Relaxed structures: Mg3Hf2

In Mg3Hf2, every Hf atom was replaced by Sc, Ti, Zr or Nb. Each began in the structure of Mg3Hf2, and the atoms and the lattice relaxed within its symmetry.

Mg3Hf2 (R-3m), relaxed in LDA (VASP):
{"group": "R-3m", "cell": {"a": 3.133, "c": 37.821}, "sites": [["Hf", "6c", 0, 0, 0.1975], ["Mg", "3a", 0, 0, 0], ["Mg", "6c", 0, 0, 0.4008]]}

Mg3Hf2 (R-3m), relaxed in TM (VASP):
{"group": "R-3m", "cell": {"a": 3.168, "c": 38.149}, "sites": [["Hf", "6c", 0, 0, 0.1978], ["Mg", "3a", 0, 0, 0], ["Mg", "6c", 0, 0, 0.4005]]}

Mg3Hf2 (R-3m), relaxed in r2SCAN+SOC (our DFT code):
{"group": "R-3m", "cell": {"a": 3.193, "c": 38.455}, "sites": [["Hf", "6c", 0, 0, 0.1976], ["Mg", "3a", 0, 0, 0], ["Mg", "6c", 0, 0, 0.4008]]}

Mg3Hf2 (R-3m), relaxed in HSE06 (our DFT code):
{"group": "R-3m", "cell": {"a": 3.214, "c": 38.584}, "sites": [["Hf", "6c", 0, 0, 0.1976], ["Mg", "3a", 0, 0, 0], ["Mg", "6c", 0, 0, 0.4008]]}

Mg3Sc2 (R-3m), relaxed in PBEsol (our DFT code):
{"group": "R-3m", "cell": {"a": 3.185, "c": 39.433}, "sites": [["Mg", "3a", 0, 0, 0], ["Mg", "6c", 0, 0, 0.3999], ["Sc", "6c", 0, 0, 0.1991]]}

Mg3Sc2 (R-3m), relaxed in TM (VASP):
{"group": "R-3m", "cell": {"a": 3.196, "c": 39.288}, "sites": [["Mg", "3a", 0, 0, 0], ["Mg", "6c", 0, 0, 0.3992], ["Sc", "6c", 0, 0, 0.1998]]}

Mg3Sc2 (R-3m), relaxed in r2SCAN+SOC (our DFT code):
{"group": "R-3m", "cell": {"a": 3.22, "c": 39.671}, "sites": [["Mg", "3a", 0, 0, 0], ["Mg", "6c", 0, 0, 0.3994], ["Sc", "6c", 0, 0, 0.1996]]}

Mg3Ti2 (R-3m), relaxed in PBEsol (our DFT code):
{"group": "R-3m", "cell": {"a": 3.027, "c": 37.176}, "sites": [["Mg", "3a", 0, 0, 0], ["Mg", "6c", 0, 0, 0.4043], ["Ti", "6c", 0, 0, 0.195]]}

Mg3Ti2 (R-3m), relaxed in TM (VASP):
{"group": "R-3m", "cell": {"a": 3.027, "c": 37.081}, "sites": [["Mg", "3a", 0, 0, 0], ["Mg", "6c", 0, 0, 0.4036], ["Ti", "6c", 0, 0, 0.1956]]}

Mg3Ti2 (R-3m), relaxed in r2SCAN+SOC (our DFT code):
{"group": "R-3m", "cell": {"a": 3.046, "c": 37.36}, "sites": [["Mg", "3a", 0, 0, 0], ["Mg", "6c", 0, 0, 0.4038], ["Ti", "6c", 0, 0, 0.1952]]}

Mg3Zr2 (R-3m), relaxed in TM (VASP):
{"group": "R-3m", "cell": {"a": 3.201, "c": 38.54}, "sites": [["Mg", "3a", 0, 0, 0], ["Mg", "6c", 0, 0, 0.3998], ["Zr", "6c", 0, 0, 0.1986]]}

Mg3Zr2 (R-3m), relaxed in r2SCAN+SOC (our DFT code):
{"group": "R-3m", "cell": {"a": 3.227, "c": 38.813}, "sites": [["Mg", "3a", 0, 0, 0], ["Mg", "6c", 0, 0, 0.4001], ["Zr", "6c", 0, 0, 0.1983]]}

Mg3Nb2 (R-3m), unstable to distortion according to a learned potential, relaxed in PBEsol (our DFT code):
{"group": "R-3m", "cell": {"a": 2.951, "c": 38.596}, "sites": [["Mg", "3a", 0, 0, 0], ["Mg", "6c", 0, 0, 0.4024], ["Nb", "6c", 0, 0, 0.1994]]}

Mg3Nb2 (R-3m), unstable to distortion according to a learned potential, relaxed in LDA (VASP):
{"group": "R-3m", "cell": {"a": 2.921, "c": 38.248}, "sites": [["Mg", "3a", 0, 0, 0], ["Mg", "6c", 0, 0, 0.4021], ["Nb", "6c", 0, 0, 0.1996]]}

Mg3Nb2 (R-3m), unstable to distortion according to a learned potential, relaxed in TM (VASP):
{"group": "R-3m", "cell": {"a": 2.961, "c": 38.411}, "sites": [["Mg", "3a", 0, 0, 0], ["Mg", "6c", 0, 0, 0.4018], ["Nb", "6c", 0, 0, 0.1997]]}

Mg3Nb2 (R-3m), unstable to distortion according to a learned potential, relaxed in r2SCAN+SOC (our DFT code):
{"group": "R-3m", "cell": {"a": 2.977, "c": 38.708}, "sites": [["Mg", "3a", 0, 0, 0], ["Mg", "6c", 0, 0, 0.402], ["Nb", "6c", 0, 0, 0.1996]]}

Mg3Nb2 (R-3m), unstable to distortion according to a learned potential, relaxed in HSE06 (our DFT code):
{"group": "R-3m", "cell": {"a": 2.981, "c": 38.64}, "sites": [["Mg", "3a", 0, 0, 0], ["Mg", "6c", 0, 0, 0.4027], ["Nb", "6c", 0, 0, 0.1994]]}

Mg3Ti2 (R-3m), held on the lattice of Mg3Hf2, relaxed in r2SCAN (our DFT code):
{"group": "R-3m", "cell": {"a": 3.195, "c": 38.478}, "sites": [["Mg", "3a", 0, 0, 0], ["Mg", "6c", 0, 0, 0.4052], ["Ti", "6c", 0, 0, 0.1943]]}

Mg3Ti2 (R-3m), held on the lattice of Mg3Hf2, relaxed in PBEsol (our DFT code):
{"group": "R-3m", "cell": {"a": 3.171, "c": 38.256}, "sites": [["Mg", "3a", 0, 0, 0], ["Mg", "6c", 0, 0, 0.4059], ["Ti", "6c", 0, 0, 0.194]]}

Mg3Ti2 (R-3m), held on the lattice of Mg3Hf2, relaxed in TM (VASP):
{"group": "R-3m", "cell": {"a": 3.168, "c": 38.152}, "sites": [["Mg", "3a", 0, 0, 0], ["Mg", "6c", 0, 0, 0.4049], ["Ti", "6c", 0, 0, 0.1947]]}

Mg3Ti2 (R-3m), held on the lattice of Mg3Hf2, relaxed in r2SCAN+SOC (our DFT code):
{"group": "R-3m", "cell": {"a": 3.192, "c": 38.456}, "sites": [["Mg", "3a", 0, 0, 0], ["Mg", "6c", 0, 0, 0.4051], ["Ti", "6c", 0, 0, 0.1944]]}
